Crystal record: CsCoPO4 (P21)

The starting structure is Materials Project mp-1213696.

VASP relaxed the atoms and the lattice in PBE+U, with PBE PAW potentials (O, P, Co, Cs_sv), a 520 eV cutoff, Gaussian smearing of 0.05 eV, U = 3.32 eV on Co d and 3×4×3 k-points along the computed cell's own vectors. r2SCAN was run once at that geometry, with no U, from the same starting spins. The spins are collinear and spin–orbit coupling is left out, so no moment has an orbital part. An atom's moment is the part within a sphere round it, so the atoms' moments needn't add up to the cell's. In a test, such moments on V to Ni lay typically 0.2 to 0.4 μB from measured ordered moments. In a test, a search of spin orders like the one below ended with antiparallel spins for three in four known antiferromagnets, and with parallel ones for seven in eight ferromagnets.

Computing times, on virtual CPUs of a shared server
Method | k-points | Work | Runs | Total CPU time
PBE+U (VASP) | 3×4×3 | 1 cell of 28 atoms, relaxed | 6 | 6.8 h
r2SCAN (VASP) | 3×4×3 | 1 cell of 28 atoms, fixed geometry | 1 | 3.2 h
A total includes any relaxation, mostly from another method's geometry, and further runs for band edges, spin states, other properties or references, whose cells and meshes can differ.

The PBE+U formation energy is against the pure elements, each relaxed by the same method but with no U on Co. It includes the fitted corrections of Wang et al. (2021) that the Materials Project uses: −0.687 eV for each O and −1.638 eV for each Co. In a test on known compounds, such values lay typically 0.05 eV per atom from measured enthalpies, and over 0.18 in one case of ten. It doesn't show whether the crystal is stable against other compounds.

The crystal is monoclinic (P21). Its 28-atom cell in fractional coordinates:
a, b, c = 9.361, 5.537, 9.412 Å; α, β, γ = 90°, 90.32°, 90°
O 0.2786 0.0852 0.242
O 0.7214 0.5852 0.758
O 0.4696 0.0164 0.0573
O 0.5304 0.5164 0.9427
O 0.2393 0.2315 0.9887
O 0.7607 0.7315 0.0113
O 0.0349 0.5199 0.6497
O 0.9651 0.0199 0.3503
O 0.295 0.5859 0.7124
O 0.705 0.0859 0.2876
O 0.2262 0.2312 0.5574
O 0.7738 0.7312 0.4426
O 0.7625 0.2838 0.9598
O 0.2375 0.7838 0.0402
O 0.2126 0.6594 0.4598
O 0.7874 0.1594 0.5402
P 0.6921 0.5299 0.9169
P 0.3079 0.0299 0.0831
P 0.1905 0.4989 0.594
P 0.8095 0.9989 0.406
Co 0.3236 0.5345 0.9173
Co 0.6764 0.0345 0.0827
Co 0.1659 0.9979 0.4103
Co 0.8341 0.4979 0.5897
Cs 0.0002 0.9999 0.811
Cs 0.9998 0.4999 0.189
Cs 0.5079 0.0366 0.7066
Cs 0.4921 0.5366 0.2934

Spin moments in μB, in the same order of atoms:
PBE+U: −0.03 0.03 −0.04 0.04 0.03 −0.03 0.04 −0.04 0.04 −0.04 −0.04 0.04 −0.04 0.04 −0.03 0.03 0.00 0.00 0.00 0.00 2.71 −2.71 −2.71 2.71 0.00 0.00 0.00 0.00
r2SCAN: −0.04 0.04 −0.05 0.05 0.04 −0.04 0.05 −0.05 0.05 −0.04 −0.05 0.05 −0.05 0.05 −0.04 0.04 0.00 0.00 0.00 0.00 2.66 −2.67 −2.67 2.67 0.00 0.00 0.00 0.00

Property | Method and value
Net spin moment of the 28-atom cell | PBE+U gives 0.00 μB, r2SCAN gives 0.01 μB
Formation energy | PBE+U gives −2.387 eV/atom
Volume | PBE+U gives 17.42 Å³ per atom

In PBE+U the state given has antiparallel spins that cancel, and a gap at the computed k-points. Its spins started with sizes of 4 μB on Co. The crystal was first relaxed from a start with parallel spins, and two other patterns of signs were then tried at that geometry. The lower lay 2 meV per atom of Co below the first state, so it was relaxed in its turn and is the one given. The first had parallel spins, with a net moment of 12.00 μB for this cell. So small a difference leaves the true order open. The relaxation kept the symmetry of the atoms and their starting spins. Any distortions of under 0.02 Å were then averaged out.